Relaxed structures: AgGaO2

In AgGaO2, a fraction x of the Ag atoms was replaced by Li. Every composition used one cell of 12 atoms with 3 of these sites, and the atoms and the lattice relaxed.

LiAg2Ga3O6 (C2/m), relaxed in PBEsol+D3(BJ) (VASP):
{"group": "C2/m", "cell": {"a": 5.14, "b": 8.905, "c": 6.231, "beta": 106.07}, "sites": [["Ag", "4g", 0, 0.3331, 0], ["Ga", "2d", 0, 0.5, 0.5], ["Ga", "4h", 0, 0.1611, 0.5], ["Li", "2a", 0, 0, 0], ["O", "4i", 0.1078, 0, 0.3216], ["O", "8j", 0.1107, 0.3327, 0.3353]]}

LiAg2Ga3O6 (C2/m), relaxed in HSE06 (our DFT code):
{"group": "C2/m", "cell": {"a": 5.185, "b": 8.979, "c": 6.259, "beta": 106.05}, "sites": [["Ag", "4g", 0, 0.3334, 0], ["Ga", "2d", 0, 0.5, 0.5], ["Ga", "4h", 0, 0.1614, 0.5], ["Li", "2a", 0, 0, 0], ["O", "4i", 0.1073, 0, 0.323], ["O", "8j", 0.1125, 0.3333, 0.338]]}

Li2AgGa3O6 (C2/m), relaxed in HSE06 (our DFT code):
{"group": "C2/m", "cell": {"a": 5.183, "b": 8.965, "c": 6.091, "beta": 107.91}, "sites": [["Ag", "2b", 0, 0.5, 0], ["Ga", "2c", 0, 0, 0.5], ["Ga", "4h", 0, 0.3271, 0.5], ["Li", "4g", 0, 0.1671, 0], ["O", "4i", 0.109, 0.5, 0.3401], ["O", "8j", 0.1, 0.1673, 0.3177]]}

LiGaO2 (started in R-3m), relaxed in HSE06 (our DFT code):
{"group": "C2/m", "cell": {"a": 5.034, "b": 2.906, "c": 5.092, "beta": 109.26}, "sites": [["Ga", "2d", 0, 0.5, 0.5], ["Li", "2a", 0, 0, 0], ["O", "4i", 0.2413, 0, 0.7235]]}
